Relaxed structures: Rb2KCu3As2

One point defect at a time was put into Rb2KCu3As2: Cu vacancy; Cu-on-As antisite; K interstitial. The perfect cell has 32 atoms. Its lattice was held, and the atoms relaxed.

A neutral Cu vacancy in Rb2KCu3As2 (R-3m), 32-atom cell, spin-polarized, relaxed in r2SCAN:
{"group": "C2/m", "cell": {"a": 15.389, "b": 11.963, "c": 9.746, "beta": 108.21}, "sites": [["As", "4i", 0.0034, 0.5, 0.2405], ["As", "4i", 0.0251, 0, 0.2524], ["As", "8j", 0.2461, 0.2582, 0.2572], ["Cu", "2b", 0, 0.5, 0], ["Cu", "4f", 0.25, 0.25, 0.5], ["Cu", "8j", 0.1243, 0.3793, 0.2459], ["Cu", "8j", 0.1339, 0.136, 0.2781], ["K", "4h", 0, 0.2541, 0.5], ["K", "4i", 0.2279, 0.5, 0.9892], ["Rb", "4i", 0.154, 0, 0.6046], ["Rb", "4i", 0.1637, 0.5, 0.5861], ["Rb", "8j", 0.0861, 0.2321, 0.9147]]}

A neutral Cu vacancy in Rb2KCu3As2 (R-3m), 32-atom cell, spin-polarized, relaxed in PBEsol (doubtful):
{"group": "C2/m", "cell": {"a": 15.273, "b": 11.777, "c": 9.643, "beta": 108.72}, "sites": [["As", "4i", 0.0013, 0, 0.242], ["As", "4i", 0.0252, 0.5, 0.2419], ["As", "8j", 0.2482, 0.2391, 0.2566], ["Cu", "2a", 0, 0, 0], ["Cu", "4f", 0.25, 0.25, 0.5], ["Cu", "8j", 0.1243, 0.1195, 0.2469], ["Cu", "8j", 0.1334, 0.3598, 0.2773], ["K", "4h", 0, 0.2381, 0.5], ["K", "4i", 0.2289, 0, 0.9946], ["Rb", "4i", 0.1484, 0.5, 0.5995], ["Rb", "4i", 0.1673, 0, 0.5882], ["Rb", "8j", 0.0865, 0.2673, 0.9157]]}

A neutral Cu-on-As antisite in Rb2KCu3As2 (R-3m), 32-atom cell, relaxed in r2SCAN:
{"group": "R3m", "cell": {"a": 11.963, "c": 20.628}, "sites": [["As", "3a", 0, 0, 0.243], ["As", "9b", 0.0066, 0.5033, 0.2346], ["As", "9b", 0.0097, 0.5049, 0.7521], ["Cu", "3a", 0, 0, 0.7592], ["Cu", "9b", 0.0822, 0.1643, 0.1653], ["Cu", "9b", 0.1335, 0.0668, 0.8562], ["Cu", "18c", 0.0905, 0.4122, 0.1644], ["K", "3a", 0, 0, 0.014], ["K", "9b", 0.0051, 0.5026, 0.9922], ["Rb", "3a", 0, 0, 0.4106], ["Rb", "3a", 0, 0, 0.5864], ["Rb", "9b", 0.0175, 0.5087, 0.4108], ["Rb", "9b", 0.167, 0.3339, 0.9223]]}

A neutral Cu-on-As antisite in Rb2KCu3As2 (R-3m), 32-atom cell, relaxed in PBEsol:
{"group": "R3m", "cell": {"a": 11.777, "c": 20.513}, "sites": [["As", "3a", 0, 0, 0.2445], ["As", "9b", 0.0071, 0.5036, 0.2365], ["As", "9b", 0.0097, 0.5048, 0.7508], ["Cu", "3a", 0, 0, 0.7572], ["Cu", "9b", 0.0819, 0.1638, 0.1652], ["Cu", "9b", 0.1354, 0.0677, 0.8545], ["Cu", "18c", 0.0905, 0.4118, 0.1648], ["K", "3a", 0, 0, 0.0125], ["K", "9b", 0.0053, 0.5026, 0.9925], ["Rb", "3a", 0, 0, 0.411], ["Rb", "3a", 0, 0, 0.5867], ["Rb", "9b", 0.0176, 0.5088, 0.4115], ["Rb", "9b", 0.1669, 0.3339, 0.9223]]}

A neutral K interstitial in Rb2KCu3As2 (R-3m), 32-atom cell, relaxed in r2SCAN:
{"group": "R-3m", "cell": {"a": 11.963, "c": 20.628}, "sites": [["As", "6c", 0, 0, 0.2604], ["As", "18h", 0.0009, 0.5004, 0.7432], ["Cu", "18f", 0, 0.2546, 0], ["Cu", "18h", 0.0992, 0.1984, 0.6813], ["K", "6c", 0, 0, 0.4259], ["K", "9d", 0, 0.5, 0.5], ["Rb", "6c", 0, 0, 0.0894], ["Rb", "18h", 0.0047, 0.5023, 0.9086]]}

A neutral K interstitial in Rb2KCu3As2 (R-3m), 32-atom cell, relaxed in PBEsol:
{"group": "R-3m", "cell": {"a": 11.777, "c": 20.513}, "sites": [["As", "6c", 0, 0, 0.2604], ["As", "18h", 0.0019, 0.501, 0.7449], ["Cu", "18f", 0, 0.2517, 0], ["Cu", "18h", 0.0999, 0.1999, 0.6809], ["K", "6c", 0, 0, 0.4261], ["K", "9d", 0, 0.5, 0.5], ["Rb", "6c", 0, 0, 0.0904], ["Rb", "18h", 0.0048, 0.5024, 0.9093]]}
